Relaxed structures: Ba2Se3S

In Ba2Se3S, a fraction x of the Se atoms was replaced by Te. Every composition used one cell of 6 atoms with 3 of these sites, and the atoms and the lattice relaxed.

Ba2Se3S (P1), relaxed in mBEEF (VASP):
6
Lattice="5.001 -0.0287 -0.0008 2.4205 4.837 0.0157 2.4277 -0.4126 8.2964" pbc="T T T"
Se 6.057 2.554 1.895
S 4.94 4.484 2.192
Ba 3.596 2.2 4.088
Se 4.933 -0.165 5.967
Se 6.095 1.918 6.407
Ba 2.44 -0.407 8.284

Ba2Se3S (P1), relaxed in optB88-vdW (CP2K):
6
Lattice="4.9478 -0.036 -0.008 2.3875 4.8352 -0.0345 2.3902 -0.4957 8.2976" pbc="T T T"
Se 6.03 2.513 1.831
S 4.832 4.484 2.177
Ba 3.574 2.144 4.059
Se 4.826 -0.276 5.917
Se 6.062 1.889 6.423
Ba 7.327 -0.518 8.276

Ba2TeSe2S (P1), relaxed in PBEsol (our DFT code) (doubtful: the k-mesh, or the interpolation on it, may be too coarse):
6
Lattice="4.913 -0.0139 0.04 2.3924 4.8654 0.1918 2.4503 -0.1488 8.2537" pbc="T T T"
Ba 4.958 0.126 0.108
Se 5.98 2.643 1.971
S 4.867 4.583 2.401
Ba 3.536 2.225 4.074
Te 7.371 4.672 6.113
Se 5.973 2.364 6.546

Ba2TeSe2S (P1), relaxed in mBEEF (VASP) (doubtful: the k-mesh, or the interpolation on it, may be too coarse):
6
Lattice="5.0916 -0.0746 0.0019 2.4173 4.9181 0.1139 2.4744 -0.288 8.4375" pbc="T T T"
Ba 5.107 0.001 0.054
Se 6.122 2.606 2.004
S 5.001 4.536 2.293
Ba 3.625 2.23 4.138
Te 7.452 4.642 6.154
Se 6.187 2.212 6.61

Ba2TeSe2S (P1), relaxed in optB88-vdW (CP2K) (doubtful: the k-mesh, or the interpolation on it, may be too coarse):
6
Lattice="5.0379 -0.0115 0.0272 2.456 5.0199 0.1792 2.4897 -0.1668 8.338" pbc="T T T"
Ba 5.082 0.141 0.09
Se 6.139 2.743 1.966
S 4.983 4.722 2.413
Ba 3.627 2.282 4.109
Te 7.523 4.791 6.134
Se 6.114 2.439 6.617

Ba2Te2SeS (P1), relaxed in PBEsol (our DFT code) (doubtful: the k-mesh, or the interpolation on it, may be too coarse):
6
Lattice="5.1354 0.0341 -0.0948 2.5494 4.8459 0.119 2.3255 -0.1225 8.4308" pbc="T T T"
Te 6.175 2.762 1.858
S 4.828 4.784 2.461
Ba 3.689 2.244 4.115
Te 7.577 4.589 6.107
Se 6.132 2.305 6.533
Ba 2.54 -0.053 8.346

Ba2Te2SeS (P1), relaxed in mBEEF (VASP) (doubtful: the k-mesh, or the interpolation on it, may be too coarse):
6
Lattice="5.3412 -0.0245 -0.1264 2.5916 4.8836 0.0537 2.3737 -0.2429 8.6086" pbc="T T T"
Te 6.36 2.73 1.888
S 4.984 4.695 2.387
Ba 3.776 2.225 4.17
Te 7.739 4.561 6.171
Se 6.377 2.18 6.605
Ba 2.579 -0.205 8.503

Ba2Te2SeS (P1), relaxed in optB88-vdW (CP2K) (doubtful: the k-mesh, or the interpolation on it, may be too coarse):
6
Lattice="5.1696 -0.0033 0.0045 2.5332 5.0707 0.1196 2.5065 -0.2308 8.4863" pbc="T T T"
Te 6.335 2.746 1.936
S 5 4.866 2.434
Ba 3.766 2.271 4.208
Te 7.665 4.763 6.176
Se 6.28 2.396 6.68
Ba 2.56 -0.103 8.451

Ba2Te3S (P1), relaxed in PBEsol (our DFT code) (doubtful: the k-mesh, or the interpolation on it, may be too coarse):
6
Lattice="5.0814 0.0988 0.0352 2.5871 5.1586 0.1651 2.5075 -0.1654 8.4677" pbc="T T T"
Ba 5.146 0.205 0.115
Te 6.261 2.884 1.942
S 5.048 4.997 2.462
Ba 3.74 2.382 4.18
Te 7.7 5.014 6.233
Te 6.239 2.534 6.697

Ba2Te3S (P1), relaxed in mBEEF (VASP) (doubtful: the k-mesh, or the interpolation on it, may be too coarse):
6
Lattice="5.2813 0.0081 -0.0043 2.5932 5.2054 0.126 2.5442 -0.2516 8.6881" pbc="T T T"
Ba 0.049 0.052 0.054
Te 6.41 2.812 2.019
S 5.182 4.891 2.386
Ba 3.818 2.443 4.294
Te 7.791 5.011 6.336
Te 6.458 2.413 6.807

Ba2Te3S (P1), relaxed in optB88-vdW (CP2K) (doubtful: the k-mesh, or the interpolation on it, may be too coarse):
6
Lattice="5.2192 0.078 0.0293 2.6335 5.316 0.1266 2.5661 -0.2429 8.476" pbc="T T T"
Ba 5.253 0.191 0.097
Te 6.441 2.944 1.924
S 5.161 5.102 2.427
Ba 3.839 2.41 4.176
Te 7.847 5.106 6.159
Te 6.411 2.546 6.711
